Relaxed structures: Ga5AlN2As4

In Ga5AlN2As4, every As atom was replaced by P or Sb. Each began in the structure of Ga5AlN2As4, and the atoms and the lattice relaxed within its symmetry.

Ga5AlN2P4 (P3m1), relaxed in PBEsol (VASP):
{"group": "P3m1", "cell": {"a": 3.638, "c": 17.922}, "sites": [["Al", "1a", 0, 0, 0.3201], ["Ga", "1a", 0, 0, 0.8626], ["Ga", "1b", "1/3", "2/3", 0.0009], ["Ga", "1b", "1/3", "2/3", 0.5017], ["Ga", "1c", "2/3", "1/3", 0.1384], ["Ga", "1c", "2/3", "1/3", 0.6818], ["N", "1a", 0, 0, 0.9713], ["N", "1b", "1/3", "2/3", 0.1088], ["P", "1a", 0, 0, 0.4516], ["P", "1b", "1/3", "2/3", 0.6318], ["P", "1c", "2/3", "1/3", 0.2693], ["P", "1c", "2/3", "1/3", 0.8116]]}

Ga5AlN2Sb4 (P3m1), unstable to distortion according to a learned potential, relaxed in PBEsol (VASP):
{"group": "P3m1", "cell": {"a": 3.983, "c": 19.797}, "sites": [["Al", "1a", 0, 0, 0.3133], ["Ga", "1a", 0, 0, 0.8821], ["Ga", "1b", "1/3", "2/3", 0.0029], ["Ga", "1b", "1/3", "2/3", 0.5034], ["Ga", "1c", "2/3", "1/3", 0.1198], ["Ga", "1c", "2/3", "1/3", 0.6909], ["N", "1a", 0, 0, 0.978], ["N", "1b", "1/3", "2/3", 0.0995], ["Sb", "1a", 0, 0, 0.4476], ["Sb", "1b", "1/3", "2/3", 0.6352], ["Sb", "1c", "2/3", "1/3", 0.2554], ["Sb", "1c", "2/3", "1/3", 0.8219]]}

Ga5AlN2Sb4 (P3m1), held on the lattice of Ga5AlN2As4, relaxed in r2SCAN (VASP):
{"group": "P3m1", "cell": {"a": 3.761, "c": 18.448}, "sites": [["Al", "1a", 0, 0, 0.3116], ["Ga", "1a", 0, 0, 0.8839], ["Ga", "1b", "1/3", "2/3", 0.0013], ["Ga", "1b", "1/3", "2/3", 0.5028], ["Ga", "1c", "2/3", "1/3", 0.117], ["Ga", "1c", "2/3", "1/3", 0.692], ["N", "1a", 0, 0, 0.9851], ["N", "1b", "1/3", "2/3", 0.1023], ["Sb", "1a", 0, 0, 0.445], ["Sb", "1b", "1/3", "2/3", 0.6344], ["Sb", "1c", "2/3", "1/3", 0.2514], ["Sb", "1c", "2/3", "1/3", 0.8231]]}

Ga5AlN2Sb4 (P3m1), held on the lattice of Ga5AlN2As4, relaxed in PBEsol (VASP):
{"group": "P3m1", "cell": {"a": 3.749, "c": 18.503}, "sites": [["Al", "1a", 0, 0, 0.3113], ["Ga", "1a", 0, 0, 0.8861], ["Ga", "1b", "1/3", "2/3", 0.0008], ["Ga", "1b", "1/3", "2/3", 0.5034], ["Ga", "1c", "2/3", "1/3", 0.1146], ["Ga", "1c", "2/3", "1/3", 0.6933], ["N", "1a", 0, 0, 0.9866], ["N", "1b", "1/3", "2/3", 0.1019], ["Sb", "1a", 0, 0, 0.4444], ["Sb", "1b", "1/3", "2/3", 0.6345], ["Sb", "1c", "2/3", "1/3", 0.2491], ["Sb", "1c", "2/3", "1/3", 0.8239]]}
